Relaxed structures: Al4P3As

One point defect at a time was put into Al4P3As: Al vacancy (site 1 of 4); As vacancy. The perfect cell has 32 atoms. Its lattice was held, and the atoms relaxed.

A neutral Al vacancy (site 1 of 4) in Al4P3As (R3m), 32-atom cell, spin-polarized, relaxed in PBE (VASP):
{"group": "R3m", "cell": {"a": 7.864, "c": 38.531}, "sites": [["Al", "3a", 0, 0, 0.25], ["Al", "3a", 0, 0, 0.4987], ["Al", "3a", 0, 0, 0.7527], ["Al", "9b", 0.0027, 0.5014, 0.2496], ["Al", "9b", 0.0028, 0.5014, 0.9997], ["Al", "9b", 0.0164, 0.5082, 0.7514], ["Al", "9b", 0.167, 0.334, 0.8345], ["As", "3a", 0, 0, 0.0536], ["As", "9b", 0.0025, 0.5012, 0.0636], ["P", "3a", 0, 0, 0.312], ["P", "3a", 0, 0, 0.5606], ["P", "3a", 0, 0, 0.8145], ["P", "9b", 0.0034, 0.5017, 0.8134], ["P", "9b", 0.0191, 0.5095, 0.3111], ["P", "9b", 0.1667, 0.3335, 0.8965]]}

A neutral As vacancy in Al4P3As (R3m), 32-atom cell, spin-polarized, relaxed in PBE (VASP):
{"group": "R3m", "cell": {"a": 7.864, "c": 38.531}, "sites": [["Al", "3a", 0, 0, 0.0025], ["Al", "3a", 0, 0, 0.2496], ["Al", "3a", 0, 0, 0.4989], ["Al", "3a", 0, 0, 0.7516], ["Al", "9b", 0.024, 0.512, 0.7498], ["Al", "9b", 0.1669, 0.3337, 0.3318], ["Al", "9b", 0.1669, 0.3337, 0.8338], ["Al", "9b", 0.1674, 0.3349, 0.5833], ["As", "9b", 0.0015, 0.5008, 0.0625], ["P", "3a", 0, 0, 0.3116], ["P", "3a", 0, 0, 0.5625], ["P", "3a", 0, 0, 0.8137], ["P", "9b", 0.0039, 0.5019, 0.8124], ["P", "9b", 0.1667, 0.3334, 0.896], ["P", "9b", 0.1684, 0.3368, 0.646]]}
